Relaxed structures: InGaSb2

In InGaSb2, one Sb atom in 12 (site 5 of 6) was replaced by Si, S or Ge. All runs used one cell of 24 atoms, in which the atoms and the lattice relaxed.

InGaSb2 (Pm), relaxed in r2SCAN+D3(BJ)-ATM:
{"group": "Pm", "cell": {"a": 7.753, "b": 4.463, "c": 10.959, "beta": 90.06}, "sites": [["Ga", "1a", 0.1695, 0, 0.6668], ["Ga", "1a", 0.5004, 0, 0.994], ["Ga", "1b", 0.665, 0.5, 0.6736], ["In", "1a", 0.8305, 0, 0.3385], ["In", "1b", 0.0003, 0.5, 0.9945], ["In", "1b", 0.3359, 0.5, 0.3307], ["Sb", "1a", 0.1683, 0, 0.4247], ["Sb", "1a", 0.4999, 0, 0.7508], ["Sb", "1a", 0.8198, 0, 0.0814], ["Sb", "1b", 0.0008, 0.5, 0.7383], ["Sb", "1b", 0.3459, 0.5, 0.074], ["Sb", "1b", 0.6636, 0.5, 0.4328]]}

Si substituting for Sb (site 5 of 6) in InGaSb2 (Pm), 1 in 12, relaxed in r2SCAN:
24
Lattice="7.7028 -4.4421 -0.006 -7.7028 -4.4421 0.006 0.0085 4.4421 -10.9536" pbc="T T T"
Sb -5.025 0 -10.124
Sb 2.684 0 -10.113
Sb -1.385 -2.228 -10.01
Sb -1.385 2.228 -10.01
In -5.111 0 -7.301
In 2.783 0 -7.276
In -1.394 -2.386 -7.18
In 6.309 -2.056 -7.186
Sb -6.417 -2.257 -6.311
Sb 1.286 -2.185 -6.317
Si -2.584 -4.442 -6.18
Sb -2.54 0 -6.23
Ga -2.586 -4.442 -3.775
Ga -6.391 -2.205 -3.663
Ga 1.311 -2.237 -3.669
Ga 5.107 -4.442 -3.604
Sb -0.023 -4.442 -2.864
Sb 0.008 0 -2.871
Sb -3.837 -2.245 -2.752
Sb 3.866 -2.197 -2.758
Ga -3.842 -2.219 -0.084
Ga 3.861 -2.223 -0.09
In -0.004 0 -0.068
In -0.003 -4.442 -0.043

Si substituting for Sb (site 5 of 6) in InGaSb2 (Pm), 1 in 12, relaxed in PBEsol:
24
Lattice="7.6609 -4.4256 -0.0038 -7.6609 -4.4256 0.0038 0.0053 4.4256 -10.9048" pbc="T T T"
Sb -5.002 0 -10.078
Sb 2.668 0 -10.067
Sb -1.379 -2.219 -9.964
Sb -1.379 2.219 -9.964
In -5.085 0 -7.272
In -1.389 -2.38 -7.152
In 6.272 -2.045 -7.156
In 2.766 0 -7.248
Sb -6.383 -2.251 -6.286
Sb 1.278 -2.175 -6.289
Sb -2.521 0 -6.204
Si -2.572 -4.426 -6.148
Ga -2.575 -4.426 -3.75
Ga 5.076 -4.426 -3.582
Ga -6.358 -2.196 -3.645
Ga 1.303 -2.229 -3.649
Sb -0.025 -4.426 -2.851
Sb 0.007 0 -2.863
Sb -3.816 -2.238 -2.741
Sb 3.845 -2.188 -2.745
Ga -3.823 -2.212 -0.086
Ga 3.838 -2.214 -0.09
In -0.006 0 -0.072
In -0.003 -4.426 -0.044

Si substituting for Sb (site 5 of 6) in InGaSb2 (Pm), 1 in 12, relaxed in r2SCAN+D3(BJ)-ATM:
24
Lattice="7.6671 -4.4227 -0.0056 -7.6671 -4.4227 0.0056 0.0079 4.4227 -10.9092" pbc="T T T"
Sb -5.001 0 -10.083
Sb 2.672 0 -10.074
Sb -1.38 -2.217 -9.969
Sb -1.38 2.217 -9.969
In -5.088 0 -7.274
In 2.771 0 -7.25
In -1.388 -2.377 -7.152
In 6.279 -2.045 -7.158
Sb -6.387 -2.248 -6.287
Sb 1.28 -2.174 -6.292
Si -2.573 -4.423 -6.15
Sb -2.527 0 -6.203
Ga -2.575 -4.423 -3.755
Ga 1.305 -2.227 -3.653
Ga 5.083 -4.423 -3.586
Ga -6.362 -2.196 -3.648
Sb -0.024 -4.423 -2.853
Sb 0.008 0 -2.86
Sb -3.819 -2.235 -2.741
Sb 3.848 -2.187 -2.746
Ga -3.825 -2.21 -0.085
Ga 3.842 -2.213 -0.09
In -0.004 0 -0.068
In -0.003 -4.423 -0.044

S substituting for Sb (site 5 of 6) in InGaSb2 (Pm), 1 in 12, relaxed in r2SCAN:
24
Lattice="7.7558 -4.4701 0 -7.7558 -4.4701 0 0 4.4701 -10.9361" pbc="T T T"
In -0.022 0 -10.935
Sb -5.068 0 -10.143
Sb 2.711 0 -10.15
Sb -1.416 -2.267 -10.015
Sb -1.416 2.267 -10.015
In -5.152 0 -7.334
In 2.681 0 -7.299
In -1.353 -2.302 -7.181
In 6.402 -2.168 -7.181
Sb -6.44 -2.226 -6.27
Sb 1.316 -2.244 -6.271
S -2.608 -4.47 -6.19
Sb -2.623 0 -6.182
Ga -2.585 -4.47 -3.707
Ga 1.311 -6.695 -3.611
Ga 1.311 -2.245 -3.611
Ga 5.154 -4.47 -3.542
Sb -0.014 -4.47 -2.86
Sb 0.005 0 -2.877
Sb -3.868 -2.252 -2.788
Sb 3.888 -2.218 -2.788
Ga -3.866 -2.253 -0.107
Ga 3.889 -2.217 -0.107
In 0.008 0 -0.072

S substituting for Sb (site 5 of 6) in InGaSb2 (Pm), 1 in 12, relaxed in PBEsol:
24
Lattice="7.7206 -4.4491 0.0034 -7.7206 -4.4491 -0.0034 -0.0048 4.4491 -10.8753" pbc="T T T"
In -0.031 0 -10.859
Sb -5.05 0 -10.09
Sb 2.695 0 -10.102
Sb -1.416 -2.262 -9.958
Sb -1.416 2.262 -9.958
In -5.134 0 -7.297
In 2.67 0 -7.264
In -1.351 -2.292 -7.14
In 6.369 -2.157 -7.137
S -2.599 -4.449 -6.167
Sb -6.413 -2.216 -6.237
Sb 1.307 -2.233 -6.234
Sb -2.617 0 -6.147
Ga -2.573 -4.449 -3.696
Ga 1.304 -6.661 -3.583
Ga 1.304 -2.237 -3.583
Ga 5.13 -4.449 -3.513
Sb 0.005 0 -2.864
Sb -0.017 -4.449 -2.833
Sb -3.851 -2.244 -2.779
Sb 3.87 -2.206 -2.776
Ga -3.849 -2.246 -0.11
Ga 3.871 -2.203 -0.107
In 0.012 0 -0.073

S substituting for Sb (site 5 of 6) in InGaSb2 (Pm), 1 in 12, relaxed in r2SCAN+D3(BJ)-ATM:
24
Lattice="7.7219 -4.4501 0.0003 -7.7219 -4.4501 -0.0003 -0.0004 4.4501 -10.8873" pbc="T T T"
In -0.023 0 -10.885
Sb -5.046 0 -10.1
Sb 2.7 0 -10.107
Sb -1.412 -2.258 -9.968
Sb -1.412 2.258 -9.968
In -5.13 0 -7.303
In 2.672 0 -7.27
In -1.349 -2.294 -7.147
In 6.373 -2.157 -7.147
S -2.598 -4.45 -6.161
Sb -6.412 -2.218 -6.243
Sb 1.31 -2.232 -6.243
Sb -2.611 0 -6.152
Ga -2.574 -4.45 -3.69
Ga 1.306 -6.665 -3.593
Ga 1.306 -2.235 -3.593
Ga 5.132 -4.45 -3.523
Sb 0.005 0 -2.866
Sb -0.015 -4.45 -2.847
Sb -3.851 -2.243 -2.777
Sb 3.871 -2.207 -2.777
Ga -3.85 -2.244 -0.108
Ga 3.872 -2.207 -0.108
In 0.008 0 -0.073

Ge substituting for Sb (site 5 of 6) in InGaSb2 (Pm), 1 in 12, relaxed in r2SCAN:
24
Lattice="7.7103 -4.4481 -0.0046 -7.7103 -4.4481 0.0046 0.0066 4.4481 -10.9743" pbc="T T T"
Sb -5.033 0 -10.145
Sb 2.682 0 -10.135
Sb -1.387 -2.228 -10.041
Sb -1.387 2.228 -10.041
In -5.116 0 -7.32
In 2.756 0 -7.3
In -1.385 -2.367 -7.211
In 6.326 -2.081 -7.215
Sb -6.422 -2.253 -6.321
Sb 1.289 -2.195 -6.326
Ge -2.588 -4.448 -6.186
Sb -2.548 0 -6.238
Ga -2.587 -4.448 -3.746
Ga -6.398 -2.211 -3.67
Ga 1.312 -2.237 -3.674
Ga 5.114 -4.448 -3.606
Sb -0.015 -4.448 -2.869
Sb 0.008 0 -2.876
Sb -3.843 -2.243 -2.751
Sb 3.867 -2.205 -2.755
Ga -3.849 -2.222 -0.081
Ga 3.861 -2.226 -0.085
In -0.004 0 -0.068
In -0.001 -4.448 -0.049

Ge substituting for Sb (site 5 of 6) in InGaSb2 (Pm), 1 in 12, relaxed in PBEsol:
24
Lattice="7.6704 -4.4318 -0.003 -7.6704 -4.4318 0.003 0.0042 4.4318 -10.9303" pbc="T T T"
Sb -5.01 0 -10.102
Sb 2.667 0 -10.095
Sb -1.381 -2.22 -10
Sb -1.381 2.22 -10
In -5.091 0 -7.292
In 2.742 0 -7.28
In -1.379 -2.359 -7.188
In 6.291 -2.072 -7.191
Sb -6.389 -2.249 -6.297
Sb 1.282 -2.183 -6.3
Ge -2.575 -4.432 -6.155
Sb -2.531 0 -6.214
Ga -2.578 -4.432 -3.719
Ga -6.366 -2.203 -3.652
Ga 1.304 -2.229 -3.655
Ga 5.085 -4.432 -3.586
Sb -0.017 -4.432 -2.858
Sb 0.008 0 -2.868
Sb -3.824 -2.235 -2.74
Sb 3.846 -2.197 -2.743
In -0.001 -4.432 -0.052
Ga -3.832 -2.215 -0.082
Ga 3.839 -2.217 -0.085
In -0.004 0 -0.072

Ge substituting for Sb (site 5 of 6) in InGaSb2 (Pm), 1 in 12, relaxed in r2SCAN+D3(BJ)-ATM:
24
Lattice="7.6737 -4.4286 -0.0042 -7.6737 -4.4286 0.0042 0.006 4.4286 -10.9303" pbc="T T T"
Sb -5.009 0 -10.105
Sb 2.67 0 -10.095
Sb -1.382 -2.218 -9.999
Sb -1.382 2.218 -9.999
In -5.092 0 -7.293
In 2.746 0 -7.275
In -1.379 -2.358 -7.182
In 6.294 -2.071 -7.187
Sb -6.391 -2.245 -6.297
Sb 1.283 -2.183 -6.301
Ge -2.576 -4.429 -6.156
Sb -2.536 0 -6.211
Ga -2.577 -4.429 -3.726
Ga -6.368 -2.201 -3.655
Ga 1.306 -2.227 -3.659
Ga 5.09 -4.429 -3.589
Sb -0.016 -4.429 -2.858
Sb 0.009 0 -2.865
Sb -3.826 -2.233 -2.74
Sb 3.848 -2.196 -2.744
In -0.001 -4.429 -0.05
Ga -3.831 -2.212 -0.082
Ga 3.843 -2.216 -0.086
In -0.004 0 -0.069
